Relaxed structures: Ba2AgAuSb2

One point defect at a time was put into Ba2AgAuSb2: Ag-on-Ba antisite; Au vacancy. The perfect cell has 24 atoms. Its lattice was held, and the atoms relaxed.

A neutral Ag-on-Ba antisite in Ba2AgAuSb2 (P-6m2), 24-atom cell, relaxed in r2SCAN:
{"group": "P3m1", "cell": {"a": 9.655, "c": 9.381}, "sites": [["Ag", "1a", 0, 0, 0.8828], ["Ag", "1c", "2/3", "1/3", 0.9858], ["Ag", "3d", 0.1659, 0.3318, 0.9836], ["Au", "1b", "1/3", "2/3", 0.4886], ["Au", "3d", 0.3326, 0.1663, 0.4956], ["Ba", "1a", 0, 0, 0.2563], ["Ba", "3d", 0.0003, 0.5002, 0.7418], ["Ba", "3d", 0.0024, 0.5012, 0.2461], ["Sb", "1b", "1/3", "2/3", 0.9926], ["Sb", "1c", "2/3", "1/3", 0.4941], ["Sb", "3d", 0.1658, 0.3317, 0.4991], ["Sb", "3d", 0.3334, 0.1667, 0.0004]]}

A neutral Ag-on-Ba antisite in Ba2AgAuSb2 (P-6m2), 24-atom cell, relaxed in PBEsol:
{"group": "P3m1", "cell": {"a": 9.54, "c": 9.188}, "sites": [["Ag", "1a", 0, 0, 0.882], ["Ag", "1c", "2/3", "1/3", 0.985], ["Ag", "3d", 0.1662, 0.3323, 0.9812], ["Au", "1b", "1/3", "2/3", 0.4887], ["Au", "3d", 0.3329, 0.1664, 0.4943], ["Ba", "1a", 0, 0, 0.2563], ["Ba", "3d", 0.0031, 0.5016, 0.2463], ["Ba", "3d", 0.5003, 0.0007, 0.7416], ["Sb", "1b", "1/3", "2/3", 0.9931], ["Sb", "1c", "2/3", "1/3", 0.4929], ["Sb", "3d", 0.1656, 0.3311, 0.502], ["Sb", "3d", 0.3328, 0.1664, 0.002]]}

A neutral Au vacancy in Ba2AgAuSb2 (P-6m2), 24-atom cell, relaxed in r2SCAN:
{"group": "P-6m2", "cell": {"a": 9.655, "c": 9.381}, "sites": [["Ag", "1a", 0, 0, 0], ["Ag", "3j", 0.0004, 0.5002, 0], ["Au", "3k", 0.1698, 0.3396, 0.5], ["Ba", "2h", "1/3", "2/3", 0.2547], ["Ba", "6n", 0.3354, 0.1677, 0.254], ["Sb", "1b", 0, 0, 0.5], ["Sb", "1e", "2/3", "1/3", 0], ["Sb", "3j", 0.1663, 0.3325, 0], ["Sb", "3k", 0.5016, 0.0033, 0.5]]}

A neutral Au vacancy in Ba2AgAuSb2 (P-6m2), 24-atom cell, relaxed in PBEsol:
{"group": "P-6m2", "cell": {"a": 9.54, "c": 9.188}, "sites": [["Ag", "1a", 0, 0, 0], ["Ag", "3j", 0.0003, 0.5001, 0], ["Au", "3k", 0.1697, 0.3393, 0.5], ["Ba", "2h", "1/3", "2/3", 0.255], ["Ba", "6n", 0.3352, 0.1676, 0.2538], ["Sb", "1b", 0, 0, 0.5], ["Sb", "1e", "2/3", "1/3", 0], ["Sb", "3j", 0.1663, 0.3326, 0], ["Sb", "3k", 0.5025, 0.0051, 0.5]]}
